Computed properties of Sc4Zr2Al2ON (I4/mmm)

Sc4Zr2Al2ON was modelled from Sc2ZrInO (P4/mmm) by replacing 50% of the O by N in an ordered pattern, then replacing In by Al.

We optimised the atoms and lattice with plane-wave PBEsol, keeping the symmetry. For comparison we relaxed it with the hybrid HSE06, the machine-learned potential PET-OMat-S and r2SCAN.

Computing times, on virtual CPUs of a shared AMD EPYC server
Method | k-points | One run
PBEsol | 7×7×7 | 28 s on 1 CPU
r2SCAN | 7×7×7 | 40 s on 1 CPU
HSE06 | 7×7×7 | 53 s on 8 CPUs
PET-OMat-S | n/a | under 1 s on 1 CPU
One run is the wall time to compute the 10-atom cell from scratch, at fixed geometry with those k-points, plus any analysis of its bands, orbitals and charges, which differs between methods.

HSE06 tends to make a metal's bands too wide and its moments too large, so a GGA is often nearer to measurement. The density of states is a broadened average over interpolated bands, and can be 20% or more from the value at the Fermi level itself.

The crystal is tetragonal (I4/mmm). Its primitive cell in POSCAR format:
Sc4Zr2Al2ON
1.0
-4.3157 4.3157 0
-4.3157 -4.3157 0
4.3157 0 4.4663
N O Sc Zr Al
1 1 4 2 2
Direct
0.25 0.25 0.5
0.75 0.75 0.5
0.4993 0.0007 0.5
0.0007 0.4993 0.5
0.0007 0.0007 0.5
0.4993 0.4993 0.5
0.0035 0.0035 0.0069
0.4965 0.4965 0.9931
0 0.5 0
0.5 0 0

Formation energy (eV/atom): PBEsol gives −1.289, HSE06 gives −1.262, r2SCAN gives −1.325
Volume per atom (Å³): PBEsol gives 16.64, HSE06 gives 16.95, PET-OMat-S gives 17.20, r2SCAN gives 17.04
Bulk modulus (GPa): PBEsol gives 126, PET-OMat-S gives 113, r2SCAN gives 124
Density of states at E_F (states/eV per atom): PBEsol gives 0.65, HSE06 gives 0.54, r2SCAN gives 0.65
Shear modulus (GPa): PBEsol gives 73, PET-OMat-S gives 66, r2SCAN gives 72
Debye temperature from elasticity (K): PBEsol gives 523, PET-OMat-S gives 503, r2SCAN gives 522

It has no band gap in PBEsol, and the states at the Fermi level are mainly Sc d and Zr d. It has none in HSE06 either.

At 0 K, PBEsol finds no imaginary vibration at the zone centre.